Relaxed structures: NaCuSe

Films of NaCuSe with (100) faces were cut to different thicknesses. Each has the bulk's composition, and bare surfaces. The in-plane lattice was held at the bulk's, and all atoms relaxed.

The (100) surface of NaCuSe (P4/nmm), 4.0 Å film, relaxed in PBEsol (Quantum ESPRESSO):
6
Lattice="4.0219 0 0 0 6.8067 0 0 0 15.0139" pbc="T T F"
Na 0 5.844 6.398
Se 0 1.859 6.532
Cu 2.011 3.085 6.891
Cu 0 3.722 8.123
Se 2.011 4.948 8.481
Na 2.011 0.963 8.616

The (100) surface of NaCuSe (P4/nmm), 6.0 Å film, relaxed in PBEsol (Quantum ESPRESSO):
9
Lattice="4.0219 0 0 0 6.8067 0 0 0 17.0278" pbc="T T F"
Se 0 2.257 6.26
Na 0 5.564 6.46
Cu 2.011 3.275 6.985
Na 2.011 1.02 8.514
Cu 0 3.07 8.514
Se 2.011 5.152 8.514
Cu 2.011 3.275 10.043
Na 0 5.564 10.568
Se 0 2.257 10.767

The (100) surface of NaCuSe (P4/nmm), 8.1 Å film, relaxed in PBEsol (Quantum ESPRESSO):
12
Lattice="4.0219 0 0 0 6.8067 0 0 0 19.0417" pbc="T T F"
Na 0 5.675 6.445
Se 0 2.002 6.451
Cu 2.011 3.144 6.959
Se 2.011 4.991 8.452
Na 2.011 1.003 8.564
Cu 0 3.291 8.615
Cu 2.011 3.516 10.427
Na 0 5.804 10.477
Se 0 1.816 10.59
Cu 0 3.662 12.083
Na 2.011 1.131 12.597
Se 2.011 4.805 12.591

The (100) surface of NaCuSe (P4/nmm), 10.1 Å film, relaxed in PBEsol (Quantum ESPRESSO):
15
Lattice="4.0219 0 0 0 6.8067 0 0 0 21.0556" pbc="T T F"
Se 0 2.099 6.358
Na 0 5.692 6.455
Cu 2.011 3.212 6.927
Na 2.011 1.043 8.506
Cu 0 3.333 8.537
Se 2.011 5.015 8.519
Se 0 1.935 10.528
Cu 2.011 3.41 10.528
Na 0 5.721 10.528
Na 2.011 1.043 12.55
Cu 0 3.333 12.519
Se 2.011 5.015 12.537
Cu 2.011 3.212 14.129
Na 0 5.692 14.601
Se 0 2.099 14.698
